Crystal record: Na2CoInF7 (Ima2)

The starting structure is that of Na2MgAlF7 (Ima2), with Mg replaced by Co, and Al replaced by In.

Method
VASP relaxed the atoms and the lattice in PBE+U, with PBE PAW potentials (F, Na_pv, Co, In_d), a 520 eV cutoff, Gaussian smearing of 0.05 eV, U = 3.32 eV on Co d and 4×4×4 k-points along the computed cell's own vectors. r2SCAN was run once at that geometry, with no U, from the same starting spins. The spins are collinear and spin–orbit coupling is left out, so no moment has an orbital part. An atom's moment is the part within a sphere round it, so the atoms' moments needn't add up to the cell's. In a test, such moments on V to Ni lay typically 0.2 to 0.4 μB from measured ordered moments. In a test, a search of spin orders like the one below ended with antiparallel spins for three in four known antiferromagnets, and with parallel ones for seven in eight ferromagnets.

Computing times, on virtual CPUs of a shared Intel Xeon server
Method | k-points | Work | Runs | Total CPU time
PBE+U (VASP) | 4×4×4 | 1 cell of 22 atoms, relaxed | 4 | 3.3 h
r2SCAN (VASP) | 4×4×4 | 1 cell of 22 atoms, fixed geometry | 1 | 2.2 h
A total includes any relaxation, mostly from another method's geometry, and further runs for band edges, spin states, other properties or references, whose cells and meshes can differ.

The PBE+U formation energy is against the pure elements, each relaxed by the same method but with no U on Co. It includes the fitted corrections of Wang et al. (2021) that the Materials Project uses: −0.462 eV for each F and −1.638 eV for each Co. In a test on known compounds, such values lay typically 0.05 eV per atom from measured enthalpies, and over 0.18 in one case of ten. It doesn't show whether the crystal is stable against other compounds.

Structure
The crystal is orthorhombic (Ima2). Its 22-atom cell in extended XYZ format, in Å:
22
Lattice="-5.3581 3.8816 3.7682 5.3581 -3.8816 3.7682 5.3581 3.8816 -3.7682" pbc="T T T"
F -1.294 3.463 0.944
F 1.294 4.3 0.944
F 4.064 4.3 0.944
F 1.294 -0.418 4.712
F 4.079 -0.454 1.484
F 6.637 0.454 1.484
F 4.079 4.336 -2.284
F 1.279 -0.454 1.484
F 8.037 1.359 -0.669
F -2.679 2.523 3.099
F 1.028 1.859 3.095
F 4.33 2.022 -0.673
F 1.028 2.022 -0.673
F 4.33 1.859 3.095
Na 2.679 1.84 4.987
Na 2.679 2.042 1.219
Na 0 0 6.892
Na 0 3.882 3.124
Co 2.679 5.817 1.213
Co 2.679 -1.935 4.982
In 0 0 3.096
In 5.358 0 3.096

Spin moments in μB, in the same order of atoms:
PBE+U: 0.02 0.02 0.02 0.02 0.02 0.02 0.02 0.02 0.06 0.06 0.00 0.00 0.00 0.00 0.00 0.00 0.00 0.00 2.80 2.80 0.01 0.01
r2SCAN: 0.03 0.03 0.03 0.03 0.03 0.03 0.03 0.03 0.08 0.08 0.00 0.00 0.00 0.00 0.00 0.00 0.00 0.00 2.77 2.77 0.01 0.01

Results
Net spin moment of the 22-atom cell: PBE+U gives 6.00 μB, r2SCAN gives 6.00 μB
Formation energy: PBE+U gives −2.794 eV/atom
Volume: PBE+U gives 14.25 Å³ per atom

In PBE+U the state given has parallel spins, and a gap at the computed k-points. Its spins started with sizes of 4 μB on Co. The crystal was first relaxed from a start with parallel spins, and one other pattern of signs was then tried at that geometry. The first state is the one given. The other had antiparallel spins that cancel, and lay 25 meV per atom of Co above it. An order that wasn't tried may lie lower. The relaxation kept the symmetry of the atoms and their starting spins. Any distortions of under 0.02 Å were then averaged out.